Orthorhombic MoIrGe from first principles

This crystal was built from MoIrAl (Ima2; itself made from Al2Cu by substitution) by replacing Al by Ge.

We optimised the atoms and lattice with plane-wave r2SCAN, keeping the symmetry. For comparison we relaxed it with the hybrid HSE06.

Computing times, on virtual CPUs of a shared AMD EPYC server
Method | k-points | One run
r2SCAN | 11×11×11 | 2.5 min on 1 CPU
r2SCAN+SOC | 11×11×11 | 2.3 min on 4 CPUs
HSE06 | 9×9×9 | 2.4 min on 8 CPUs
HISS | 9×9×9 | 2.2 min on 8 CPUs
One run is the wall time to compute the 6-atom cell from scratch, at fixed geometry with those k-points, plus any analysis of its bands, orbitals and charges, which differs between methods.

The plasma energy is the unscreened one, from the bands' slopes on the Fermi surface, which was sampled on a fine grid of its own, and not on the k-mesh. It is not the plasmon's energy, which is shifted by transitions between bands. Among metals that have been measured, Drude fits to optical data mostly come within 10% of such values for simple and noble metals. They are up to about 40% lower for transition metals and their compounds, and lower still for strongly correlated ones. The mean over directions is a root mean square. Spin-orbit coupling can matter with Ir: in tests on metals with 5d elements, it lowered the plasma energy by 5% typically and 17% at most. The product ρλ of resistivity and mean free path follows from the Fermi surface alone, which was sampled on a fine grid of its own, and not on the k-mesh. It assumes one mean free path λ for all electrons, and gives neither ρ nor λ by itself. The smaller it is, the less resistivity a thin film's or wire's surfaces add. As a guide to real films it is rough: among metals that have been measured, fits to resistivity against thickness match it for some, and are larger for most, at times tenfold. The mean over directions is a harmonic one. Spin-orbit coupling can matter with Ir: in tests on W and Pt, it raised ρλ by 10 to 25%. HSE06 tends to make a metal's bands too wide and its moments too large, so a GGA is often nearer to measurement.

The crystal is orthorhombic, Imma (No. 74), with a = 4.661 Å, b = 5.187 Å, c = 7.374 Å. Its sites are Ge 4e (0, 1/4, 0.665); Mo 4a (0, 0, 0); Ir 4e (0, 1/4, 1/3).

Property | Method and value
Formation energy (eV/atom) | r2SCAN gives −0.056, HSE06 gives −0.117
Volume per atom (Å³) | r2SCAN gives 14.86, HSE06 gives 14.66
Drude plasma energy (mean over directions), in eV | r2SCAN gives 4.32
Resistivity times mean free path, ρλ (mean over directions), in 10⁻¹⁶ Ω m² | r2SCAN gives 13.4

It has no band gap in r2SCAN, and the states at the Fermi level are mainly Mo d and Ir d. It has none in HSE06 or HISS either.

At 0 K, the machine-learned potential MACE-MPA-0 finds it unstable against strain.